Relaxed structures: Co2SSb2O

Biaxial strain was applied to Co2SSb2O in the (010) plane. Positive strain is tensile. Indices refer to the conventional cell of the ordered crystal (Pm). The atoms and the rest of the lattice relaxed, so that the only stress is the imposed one.

Co2SSb2O (Pm), -1.5% biaxial strain in the (010) plane, relaxed in PBE (VASP):
{"group": "Pm", "cell": {"a": 4.63, "b": 3.617, "c": 5.635, "beta": 90.79}, "sites": [["Co", "1a", 0.2911, 0, 0.9986], ["Co", "1b", 0.7165, 0.5, 0.4946], ["O", "1a", 0.4244, 0, 0.6236], ["S", "1b", 0.5404, 0.5, 0.1323], ["Sb", "1a", 0.0625, 0, 0.3937], ["Sb", "1b", 0.9651, 0.5, 0.8726]]}

Co2SSb2O (Pm), -0.75% biaxial strain in the (010) plane, relaxed in PBE (VASP):
{"group": "Pm", "cell": {"a": 4.665, "b": 3.592, "c": 5.678, "beta": 90.79}, "sites": [["Co", "1a", 0.2902, 0, 0.9995], ["Co", "1b", 0.7179, 0.5, 0.4942], ["O", "1a", 0.4222, 0, 0.623], ["S", "1b", 0.5421, 0.5, 0.1327], ["Sb", "1a", 0.0645, 0, 0.3936], ["Sb", "1b", 0.9631, 0.5, 0.8722]]}

Co2SSb2O (Pm), +0.75% biaxial strain in the (010) plane, relaxed in PBE (VASP):
{"group": "Pm", "cell": {"a": 4.736, "b": 3.547, "c": 5.764, "beta": 90.79}, "sites": [["Co", "1a", 0.2886, 0, 0.0023], ["Co", "1b", 0.7201, 0.5, 0.4937], ["O", "1a", 0.4187, 0, 0.6203], ["S", "1b", 0.545, 0.5, 0.1337], ["Sb", "1a", 0.068, 0, 0.394], ["Sb", "1b", 0.9596, 0.5, 0.8715]]}

Co2SSb2O (Pm), +1.5% biaxial strain in the (010) plane, relaxed in PBE (VASP):
{"group": "Pm", "cell": {"a": 4.771, "b": 3.522, "c": 5.807, "beta": 90.79}, "sites": [["Co", "1a", 0.2878, 0, 0.004], ["Co", "1b", 0.7215, 0.5, 0.4932], ["O", "1a", 0.417, 0, 0.6187], ["S", "1b", 0.5462, 0.5, 0.1343], ["Sb", "1a", 0.0699, 0, 0.394], ["Sb", "1b", 0.9575, 0.5, 0.8713]]}

Co2SSb2O (Pm), +1.5% biaxial strain in the (010) plane, other dimensions held, relaxed in PBE (VASP):
{"group": "Pm", "cell": {"a": 4.771, "b": 3.569, "c": 5.807, "beta": 90.79}, "sites": [["Co", "1a", 0.2872, 0, 0.0036], ["Co", "1b", 0.7228, 0.5, 0.4929], ["O", "1a", 0.4161, 0, 0.6191], ["S", "1b", 0.5455, 0.5, 0.1335], ["Sb", "1a", 0.0689, 0, 0.3946], ["Sb", "1b", 0.9595, 0.5, 0.8717]]}
